Relaxed structures: Ge5C3

Films of Ge5C3 with (010) faces were cut to different thicknesses. Each has the bulk's composition, and bare surfaces. The in-plane lattice was held at the bulk's, and all atoms relaxed.

The (010) surface of Ge5C3 (Cm), 5.0 Å film, relaxed in PBEsol (GPAW):
24
Lattice="6.3204 0 0 -1.4028 10.8262 0 0 0 16.3635" pbc="T T F"
Ge 5.594 2.912 5.84
Ge 3.054 8.592 5.839
Ge -0.6 5.244 6.745
C 1.245 9.041 6.695
C 1.031 10.348 6.652
C 2.674 0.835 6.758
Ge 1.553 2.465 6.824
Ge 3.369 6.242 6.772
Ge 0.257 0.212 8.182
Ge 4.12 0.903 8.182
Ge 4.423 3.366 8.182
C 2.431 3.769 8.182
C 2.14 5.268 8.182
C 0.748 5.912 8.182
Ge 0.409 7.981 8.182
Ge 4.252 8.441 8.182
Ge 1.553 2.465 9.54
C 2.674 0.835 9.606
Ge -0.6 5.244 9.619
Ge 3.369 6.242 9.592
C 1.245 9.041 9.669
C 1.031 10.348 9.711
Ge 5.594 2.912 10.524
Ge 3.054 8.592 10.524

The (010) surface of Ge5C3 (Cm), 6.7 Å film, relaxed in PBEsol (GPAW):
32
Lattice="6.3204 0 0 -1.4028 10.8262 0 0 0 18.0452" pbc="T T F"
Ge 3.032 8.058 5.56
Ge 5.566 2.611 6.212
Ge 1.839 2.444 6.628
C 1.58 8.98 6.623
C 1.449 10.278 6.775
Ge 5.44 5.046 6.889
C 2.822 0.712 7.166
Ge 3.205 6.166 7.219
Ge 4.642 8.919 7.357
Ge 0.365 0.446 7.91
C 1.707 5.082 8.085
Ge 0.544 8.037 8.056
C 0.519 5.901 8.252
Ge 4.34 1.195 8.37
C 2.044 3.722 8.388
Ge 4.109 3.602 8.542
Ge 3.407 9.015 9.504
Ge 3.638 6.608 9.675
C 1.343 9.135 9.657
C 1.22 0.487 9.793
Ge 1.245 2.624 9.989
C 1.006 10.495 9.961
Ge -0.336 5.859 10.135
Ge 5.344 3.506 10.689
Ge 3.906 0.753 10.826
C 2.121 6.125 10.879
Ge 4.738 10.459 11.156
C 2.15 4.865 11.27
C 2.282 3.567 11.422
Ge 1.138 7.857 11.417
Ge 4.864 8.024 11.833
Ge 3.733 2.645 12.486

The (010) surface of Ge5C3 (Cm), 8.4 Å film, relaxed in PBEsol (GPAW):
40
Lattice="6.3204 0 0 -1.4028 10.8262 0 0 0 19.727" pbc="T T F"
Ge 5.582 3.169 5.559
Ge 3.154 8.346 5.705
C 1.532 9.005 6.704
C 1.177 10.284 6.66
Ge -0.571 5.346 6.791
C 2.428 0.752 6.884
Ge 1.274 2.382 6.866
Ge 3.405 6.158 6.889
Ge 4.261 3.166 7.81
Ge 4.629 8.736 7.79
C 2.309 3.677 8.138
Ge 0.252 0.4 8.224
C 2.107 5.194 8.186
C 0.792 5.935 8.212
Ge 0.643 8.024 8.187
Ge 3.905 0.67 8.314
C 1.494 0.566 9.863
Ge 1.71 2.668 9.863
Ge 5.613 3.107 9.863
Ge -0.437 5.503 9.863
Ge 3.298 5.995 9.863
Ge 3.322 8.438 9.863
C 1.409 9.061 9.863
C 1.332 10.577 9.863
Ge 3.905 0.67 11.413
Ge 0.252 0.4 11.503
C 2.107 5.194 11.541
C 0.792 5.935 11.515
Ge 0.643 8.024 11.54
C 2.309 3.677 11.589
Ge 4.261 3.166 11.917
Ge 4.629 8.736 11.937
C 2.428 0.752 12.843
Ge 3.405 6.158 12.838
Ge 1.274 2.382 12.861
Ge -0.571 5.346 12.936
C 1.532 9.005 13.023
C 1.177 10.284 13.067
Ge 3.154 8.346 14.022
Ge 5.582 3.169 14.168
